Relaxed structures: La2NSeF

Films of La2NSeF were cut with (010) or (110) faces. Each has the bulk's composition, and bare surfaces. Indices refer to the conventional cell of the ordered crystal (C2/m). The in-plane lattice was held at the bulk's, and all atoms relaxed.

The (010) surface of La2NSeF (C2/m), 8.1 Å film, relaxed in HSE06:
40
Lattice="11.144 0.026 0 -1.6379 9.7632 0 0 0 19.0576" pbc="T T F"
La 1.503 0.858 6.344
La 8.003 8.931 6.344
Se 7.975 4.23 6.44
Se 1.531 5.559 6.44
N 10.47 1.248 6.528
F 3.563 2.591 6.45
F 5.943 7.198 6.45
N -0.964 8.541 6.528
La 5.859 2.304 6.973
La 3.647 7.485 6.973
La 9.912 2.579 8.18
La -0.406 7.211 8.18
Se 7.533 0.351 8.398
F 1.349 2.259 8.391
F 8.157 7.531 8.391
Se 1.973 9.438 8.398
La 3.085 4.123 8.547
La 6.421 5.666 8.547
N 5.414 3.499 8.694
N 4.092 6.29 8.694
N 10.483 1.422 10.363
N -0.977 8.367 10.363
La 1.668 0.772 10.511
La 7.838 9.017 10.511
F 3.404 2.636 10.667
Se 8.364 4.569 10.66
Se 1.142 5.22 10.66
F 6.102 7.153 10.667
La 5.985 2.342 10.877
La 3.521 7.447 10.877
La 10.038 2.616 12.085
La -0.532 7.173 12.085
N 5.427 3.672 12.529
N 4.079 6.117 12.529
Se 7.922 0.69 12.618
F 1.19 2.304 12.607
F 8.316 7.485 12.607
Se 1.584 9.099 12.618
La 3.25 4.037 12.714
La 6.256 5.753 12.714

The (010) surface of La2NSeF (C2/m), 8.1 Å film, relaxed in PBEsol:
40
Lattice="11.0258 -0.0001 0 -1.6431 9.63 0 0 0 19.0576" pbc="T T F"
La 1.504 0.851 6.369
La 7.878 8.778 6.369
F 3.522 2.575 6.471
Se 7.902 4.161 6.482
Se 1.48 5.469 6.482
F 5.861 7.055 6.471
N 10.355 1.213 6.557
N -0.972 8.416 6.557
La 5.8 2.235 6.968
La 3.582 7.395 6.968
La 9.819 2.552 8.217
La -0.436 7.078 8.217
Se 7.44 0.31 8.421
F 1.324 2.211 8.405
F 8.059 7.418 8.405
Se 1.943 9.32 8.421
La 3.039 4.045 8.552
La 6.344 5.585 8.552
N 5.358 3.425 8.698
N 4.025 6.205 8.698
N 10.359 1.39 10.36
N -0.976 8.24 10.36
La 1.653 0.77 10.505
La 7.73 8.86 10.505
Se 8.277 4.505 10.637
Se 1.106 5.125 10.637
F 3.367 2.603 10.653
F 6.015 7.026 10.653
La 5.899 2.263 10.84
La 3.484 7.367 10.84
La 9.917 2.58 12.089
La -0.534 7.05 12.089
N 5.362 3.601 12.5
N 4.02 6.028 12.5
Se 7.815 0.654 12.575
F 1.17 2.24 12.587
F 8.213 7.39 12.587
Se 1.568 8.976 12.575
La 3.187 3.963 12.689
La 6.196 5.666 12.689

The (010) surface of La2NSeF (C2/m), 8.1 Å film, relaxed in r2SCAN:
40
Lattice="11.179 -0.0296 0 -1.6916 9.7203 0 0 0 19.0576" pbc="T T F"
La 1.514 0.86 6.323
La 7.973 8.831 6.323
N 10.504 1.197 6.52
F 3.557 2.585 6.457
Se 8 4.196 6.457
Se 1.487 5.495 6.457
F 5.93 7.105 6.457
N -1.017 8.494 6.52
La 5.861 2.246 6.973
La 3.626 7.445 6.973
La 9.958 2.549 8.17
La -0.471 7.142 8.17
Se 7.544 0.277 8.387
F 1.342 2.23 8.388
F 8.145 7.461 8.388
Se 1.943 9.413 8.387
La 3.074 4.071 8.553
La 6.413 5.619 8.553
N 5.416 3.441 8.699
N 4.072 6.25 8.699
N 10.507 1.375 10.359
N -1.02 8.316 10.359
La 1.669 0.774 10.504
La 7.818 8.917 10.504
F 3.401 2.616 10.67
Se 8.378 4.538 10.671
Se 1.109 5.152 10.671
F 6.086 7.075 10.67
La 5.964 2.267 10.888
La 3.523 7.423 10.888
La 10.062 2.57 12.085
La -0.574 7.121 12.085
N 5.418 3.619 12.538
N 4.069 6.072 12.538
Se 7.923 0.62 12.601
F 1.187 2.26 12.601
F 8.301 7.431 12.601
Se 1.565 9.071 12.601
La 3.23 3.986 12.734
La 6.258 5.705 12.734
